Computed properties of KAgF2 (Pmma)

This crystal was built from AgF (P63/mmc) by replacing 50% of the Ag by K in an ordered pattern.

How was it computed?
r2SCAN: meta-GGA DFT (VASP), gave the structure
HSE06: hybrid DFT (VASP), at the r2SCAN geometry
PBEsol: plane-wave DFT (VASP), relaxed for itself

Computing times, on virtual CPUs of a shared Intel Xeon server
Method | k-points | One run
r2SCAN (VASP) | 4×8×4 | not given
r2SCAN (GPAW) | 4×8×4 | 2.1 min on 6 CPUs
PBEsol (VASP) | 4×8×4 | not given
MS2 (GPAW) | 4×8×4 | 2.7 min on 6 CPUs
HSE12s (VASP) | 3×5×3 | not given
HSE06 (VASP) | 3×5×3 | not given
One run is the wall time to compute the 8-atom cell from scratch, at fixed geometry with those k-points, plus any analysis of its bands, orbitals and charges, which differs between methods.

What does the calculation predict?
Band gap (eV): r2SCAN gives 1.53, HSE06 gives 3.00, PBEsol gives 0.90
Formation energy (eV/atom): r2SCAN gives −2.004, PBEsol gives −1.743
Volume per atom (Å³): r2SCAN gives 16.29, PBEsol gives 16.07
Harmonic-mean electron mass (m_e): r2SCAN gives 0.480, PBEsol gives 0.439
Harmonic-mean hole mass (m_e): r2SCAN gives 2.24, PBEsol gives 2.12

In r2SCAN the gap is indirect; the valence edge is mainly Ag d and F p; the conduction edge is mainly Ag s. The machine-learned potential SevenNet-0 disagrees on the volume per atom, giving 17.64 Å³.

What is known of its stability?
At 0 K, local-orbital PBEsol in the program SIESTA finds it unstable, with imaginary vibration at the zone centre (down to 114i cm⁻¹).

Where are the atoms?
data_KAgF2
_symmetry_space_group_name_H-M 'Pmma'
_symmetry_Int_Tables_number 51
_cell_length_a 6.219
_cell_length_b 3.405
_cell_length_c 6.154
_cell_angle_alpha 90
_cell_angle_beta 90
_cell_angle_gamma 90
loop_
_atom_site_label
_atom_site_fract_x
_atom_site_fract_y
_atom_site_fract_z
F1 0 0 0
F2 0 0.5 0.5
K1 0.25 0.5 0.1741
Ag1 0.25 0 0.6791

K has 6 F at 2.54 Å; Ag has 6 F at 2.51 to 2.56 Å.